Relaxed structures: ZrCoNiSi2

In ZrCoNiSi2, one Zr atom in 5 was replaced by Sc, Hf or Ta. All runs used one cell of 25 atoms, in which the atoms and the lattice relaxed.

Sc substituting for Zr in ZrCoNiSi2 (I-4m2), 1 in 5, spin-polarized, relaxed in PBEsol (VASP):
{"group": "I-4", "cell": {"a": 8.306, "c": 9.653}, "sites": [["Co", "2c", 0, 0.5, 0.25], ["Co", "8g", 0.1003, 0.2005, 0.7507], ["Ni", "2d", 0, 0.5, 0.75], ["Ni", "8g", 0.0999, 0.2003, 0.2494], ["Sc", "2a", 0, 0, 0], ["Si", "4e", 0, 0, 0.3793], ["Si", "8g", 0.1002, 0.6996, 0.8795], ["Si", "8g", 0.1002, 0.6994, 0.1202], ["Zr", "8g", 0.1005, 0.7006, 0.5004]]}

Hf substituting for Zr in ZrCoNiSi2 (I-4m2), 1 in 5, spin-polarized, relaxed in PBEsol (VASP):
{"group": "I-4", "cell": {"a": 8.286, "c": 9.658}, "sites": [["Co", "2c", 0, 0.5, 0.25], ["Co", "8g", 0.0998, 0.1996, 0.7509], ["Hf", "2a", 0, 0, 0], ["Ni", "2d", 0, 0.5, 0.75], ["Ni", "8g", 0.0999, 0.1998, 0.2493], ["Si", "4e", 0, 0, 0.3798], ["Si", "8g", 0.1002, 0.6999, 0.12], ["Si", "8g", 0.1003, 0.6999, 0.8799], ["Zr", "8g", 0.0998, 0.7, 0.5]]}

Ta substituting for Zr in ZrCoNiSi2 (I-4m2), 1 in 5, spin-polarized, relaxed in PBEsol (VASP):
{"group": "I-4", "cell": {"a": 8.213, "c": 9.726}, "sites": [["Co", "2c", 0, 0.5, 0.25], ["Co", "8g", 0.0997, 0.199, 0.7502], ["Ni", "2d", 0, 0.5, 0.75], ["Ni", "8g", 0.1, 0.2, 0.2509], ["Si", "4e", 0, 0, 0.3815], ["Si", "8g", 0.099, 0.7026, 0.1188], ["Si", "8g", 0.0999, 0.7025, 0.8807], ["Ta", "2a", 0, 0, 0], ["Zr", "8g", 0.0986, 0.6987, 0.5001]]}
